Relaxed structures: Rb4SiO4

In Rb4SiO4, a fraction x of the Si atoms was replaced by Ge. Every composition used one cell of 18 atoms with 2 of these sites, and the atoms and the lattice relaxed.

Rb8SiGeO8 (P1), relaxed in PBEsol (VASP):
18
Lattice="6.8003 -0.0009 -0.0192 3.3098 0.0067 -6.0738 2.5885 8.8851 0.0182" pbc="T T T"
O 9.616 5.454 -5.732
O 11.141 7.845 -5.733
Rb 7.331 1.233 -4.797
Rb 3.986 3.217 -4.69
Ge 10.366 6.659 -4.637
Rb 7.306 4.876 -4.413
Rb 6.594 8.506 -4.368
O 9.084 7.451 -3.678
O 4.793 5.898 -3.566
O 7.99 2.93 -2.429
O 3.536 1.503 -2.32
Rb 6.127 0.469 -1.711
Rb 5.368 3.937 -1.665
Si 2.336 2.231 -1.419
Rb 8.698 5.634 -1.402
Rb 5.377 7.695 -1.302
O 1.616 1.112 -0.406
O 3.023 3.369 -0.405

Rb4GeO4 (P-1), relaxed in PBEsol (VASP):
{"group": "P-1", "cell": {"a": 6.874, "b": 7.0, "c": 9.293, "alpha": 82.22, "beta": 73.67, "gamma": 61.13}, "sites": [["Ge", "2i", 0.1316, 0.2381, 0.2508], ["O", "2i", 0.161, 0.0584, 0.1165], ["O", "2i", 0.1653, 0.5917, 0.6655], ["O", "2i", 0.2741, 0.3966, 0.1646], ["O", "2i", 0.2754, 0.0582, 0.3864], ["Rb", "2i", 0.076, 0.7749, 0.3629], ["Rb", "2i", 0.2548, 0.7224, 0.9505], ["Rb", "2i", 0.3599, 0.2157, 0.8629], ["Rb", "2i", 0.4851, 0.2744, 0.4472]]}
